Mo12RhPb3 (Fm-3)

This crystal was built from Nb3Rh (Pm-3n) by replacing Nb by Mo, then replacing 75% of the Rh by Pb in an ordered pattern.

We optimised the atoms and lattice with plane-wave r2SCAN in VASP, keeping the symmetry. For comparison we relaxed it with PBEsol (GPAW) and the machine-learned potential MACE-MPA-0.

Computing times, on virtual CPUs of a shared Intel Xeon server
Method | k-points | One run
r2SCAN (VASP) | 6×6×6 | not given
r2SCAN (GPAW) | 6×6×6 | 18 min on 8 CPUs
PBEsol (GPAW) | 6×6×6 | 2.2 min on 8 CPUs
MS-PBEl (VASP) | 6×6×6 | not given
MACE-MPA-0 | n/a | under 1 s on 1 CPU
One run is the wall time to compute the 16-atom cell from scratch, at fixed geometry with those k-points, plus any analysis of its bands, orbitals and charges, which differs between methods.

The density of states is a broadened average over interpolated bands, and can be 20% or more from the value at the Fermi level itself.

The crystal is cubic (Fm-3). Its primitive cell in POSCAR format:
Mo12RhPb3
1.0
0 -7.2322 0
5.114 3.6161 -3.6161
0 0 7.2322
Mo Rh Pb
12 1 3
Direct
0.8824 0.5179 0.8824
0.3645 0.4821 0.3645
0.1176 0.4821 0.1176
0.6355 0.5179 0.6355
0.8824 0 0.6355
0.3645 0 0.1176
0.1176 0 0.3645
0.6355 0 0.8824
0.3645 0.2469 0.8824
0.8824 0.2469 0.3645
0.6355 0.7531 0.1176
0.1176 0.7531 0.6355
0 0 0
0.5 0 0.5
0.75 0.5 0.25
0.25 0.5 0.75

Formation energy (eV/atom): r2SCAN gives 0.319, PBEsol gives 0.271, MACE-MPA-0 gives 0.305
Volume per atom (Å³): r2SCAN gives 16.72, PBEsol gives 16.34, MACE-MPA-0 gives 16.73
Bulk modulus (GPa): MACE-MPA-0 gives 241
Density of states within 0.4 eV of E_F (states/eV per atom): r2SCAN gives 0.72, PBEsol gives 0.76

It has no band gap in r2SCAN, and the states at the Fermi level are mainly Mo d.

At 0 K, MACE-MPA-0 finds no imaginary vibration at the zone centre. In r2SCAN it is unstable against its elements.